Relaxed structures: Al2AsSb

Biaxial strain was applied to Al2AsSb in the (0001) plane. Positive strain is tensile. Indices refer to the conventional cell of the ordered crystal (P3m1). The atoms and the rest of the lattice relaxed, so that the only stress is the imposed one.

Al2AsSb (P3m1), -2% biaxial strain in the (0001) plane, relaxed in PBEsol (VASP):
{"group": "P3m1", "cell": {"a": 4.093, "c": 6.958}, "sites": [["Al", "1b", "1/3", "2/3", 0.4802], ["Al", "1c", "2/3", "1/3", 0.0142], ["As", "1b", "1/3", "2/3", 0.1257], ["Sb", "1c", "2/3", "1/3", 0.6318]]}

Al2AsSb (P3m1), -1% biaxial strain in the (0001) plane, relaxed in PBEsol (VASP):
{"group": "P3m1", "cell": {"a": 4.135, "c": 6.923}, "sites": [["Al", "1b", "1/3", "2/3", 0.4816], ["Al", "1c", "2/3", "1/3", 0.0153], ["As", "1b", "1/3", "2/3", 0.1248], ["Sb", "1c", "2/3", "1/3", 0.6304]]}

Al2AsSb (P3m1), +1% biaxial strain in the (0001) plane, relaxed in PBEsol (VASP):
{"group": "P3m1", "cell": {"a": 4.218, "c": 6.855}, "sites": [["Al", "1b", "1/3", "2/3", 0.4842], ["Al", "1c", "2/3", "1/3", 0.0173], ["As", "1b", "1/3", "2/3", 0.123], ["Sb", "1c", "2/3", "1/3", 0.6276]]}

Al2AsSb (P3m1), +2% biaxial strain in the (0001) plane, relaxed in PBEsol (VASP):
{"group": "P3m1", "cell": {"a": 4.26, "c": 6.824}, "sites": [["Al", "1b", "1/3", "2/3", 0.4854], ["Al", "1c", "2/3", "1/3", 0.0181], ["As", "1b", "1/3", "2/3", 0.1222], ["Sb", "1c", "2/3", "1/3", 0.6262]]}

Al2AsSb (P3m1), +2% biaxial strain in the (0001) plane, other dimensions held, relaxed in PBEsol (VASP):
{"group": "P3m1", "cell": {"a": 4.26, "c": 6.889}, "sites": [["Al", "1b", "1/3", "2/3", 0.4849], ["Al", "1c", "2/3", "1/3", 0.0172], ["As", "1b", "1/3", "2/3", 0.1232], ["Sb", "1c", "2/3", "1/3", 0.6267]]}
